Relaxed structures: AlP

Films of AlP with (11-20) faces were cut to different thicknesses. Each has the bulk's composition, and bare surfaces. The in-plane lattice was held at the bulk's, and all atoms relaxed.

The (11-20) surface of AlP (P63mc), 3.9 Å film, relaxed in r2SCAN (VASP):
8
Lattice="6.346 0 0 0 6.689 0 0 0 14.9308" pbc="T T F"
P 4.085 1.087 6.354
P 0.912 5.603 6.354
Al 6.227 0.802 7.148
Al 3.054 5.887 7.148
Al 3.054 2.543 7.783
Al 6.227 4.146 7.783
P 0.912 2.258 8.577
P 4.085 4.431 8.577

The (11-20) surface of AlP (P63mc), 7.7 Å film, relaxed in r2SCAN (VASP):
16
Lattice="6.346 0 0 0 6.689 0 0 0 18.7924" pbc="T T F"
P 3.995 1.202 6.34
P 0.822 5.487 6.34
Al 6.162 0.763 6.955
Al 2.989 5.926 6.955
Al 3.262 2.204 8.332
Al 0.089 4.485 8.332
P 0.86 2.228 8.448
P 4.033 4.461 8.448
P 4.033 1.116 10.344
P 0.86 5.573 10.344
Al 0.089 1.141 10.46
Al 3.262 5.548 10.46
Al 2.989 2.581 11.838
Al 6.162 4.108 11.838
P 0.822 2.142 12.453
P 3.995 4.547 12.453

The (11-20) surface of AlP (P63mc), 11.6 Å film, relaxed in r2SCAN (VASP):
24
Lattice="6.346 0 0 0 6.689 0 0 0 22.6541" pbc="T T F"
P 3.97 1.207 6.349
P 0.797 5.482 6.349
Al 6.14 0.763 6.943
Al 2.967 5.926 6.943
Al 3.235 2.205 8.348
Al 0.062 4.484 8.348
P 0.84 2.236 8.43
P 4.013 4.453 8.43
P 4.011 1.12 10.335
P 0.838 5.569 10.335
Al 0.05 1.121 10.387
Al 3.223 5.568 10.387
P 0.838 2.224 12.319
Al 3.223 2.223 12.267
Al 0.05 4.466 12.267
P 4.011 4.465 12.319
P 4.013 1.108 14.225
P 0.84 5.581 14.225
Al 0.062 1.139 14.306
Al 3.235 5.55 14.306
Al 2.967 2.582 15.711
Al 6.14 4.107 15.711
P 0.797 2.137 16.305
P 3.97 4.552 16.305

The (11-20) surface of AlP (P63mc), 15.4 Å film, relaxed in r2SCAN (VASP):
32
Lattice="6.346 0 0 0 6.689 0 0 0 26.5157" pbc="T T F"
P 3.957 1.208 6.351
P 0.784 5.481 6.351
Al 6.127 0.763 6.942
Al 2.954 5.926 6.942
P 0.828 2.236 8.427
Al 3.224 2.204 8.352
Al 0.051 4.485 8.352
P 4.001 4.453 8.427
P 3.997 1.123 10.342
P 0.824 5.566 10.342
Al 0.036 1.117 10.381
Al 3.209 5.572 10.381
P 0.833 2.233 12.303
Al 3.21 2.226 12.281
Al 0.037 4.463 12.281
P 4.006 4.456 12.303
Al 0.037 1.118 14.235
P 4.006 1.111 14.213
P 0.833 5.578 14.213
Al 3.21 5.571 14.235
Al 3.209 2.227 16.135
Al 0.036 4.462 16.135
P 0.824 2.221 16.173
P 3.997 4.468 16.173
P 4.001 1.108 18.088
P 0.828 5.581 18.088
Al 0.051 1.141 18.164
Al 3.224 5.549 18.164
Al 2.954 2.582 19.574
Al 6.127 4.107 19.574
P 0.784 2.137 20.165
P 3.957 4.552 20.165

The (11-20) surface of AlP (P63mc), 15.4 Å film, relaxed in PBEsol (VASP):
32
Lattice="6.3397 0 0 0 6.6884 0 0 0 26.5157" pbc="T T F"
P 3.942 1.221 6.327
P 0.772 5.467 6.327
Al 6.101 0.741 6.972
Al 2.931 5.947 6.972
Al 3.228 2.199 8.347
Al 0.058 4.49 8.347
P 0.831 2.238 8.428
P 4.001 4.451 8.428
P 3.998 1.122 10.337
P 0.828 5.567 10.337
Al 0.043 1.12 10.38
Al 3.212 5.569 10.38
P 0.835 2.234 12.306
Al 3.212 2.225 12.277
Al 0.042 4.464 12.277
P 4.005 4.455 12.306
Al 0.042 1.12 14.239
P 4.005 1.111 14.21
P 0.835 5.578 14.21
Al 3.212 5.569 14.239
Al 3.212 2.225 16.136
Al 0.043 4.464 16.136
P 0.828 2.222 16.179
P 3.998 4.466 16.179
P 4.001 1.106 18.088
P 0.831 5.582 18.088
Al 0.058 1.145 18.169
Al 3.228 5.543 18.169
Al 2.931 2.603 19.544
Al 6.101 4.085 19.544
P 0.772 2.123 20.189
P 3.942 4.565 20.189
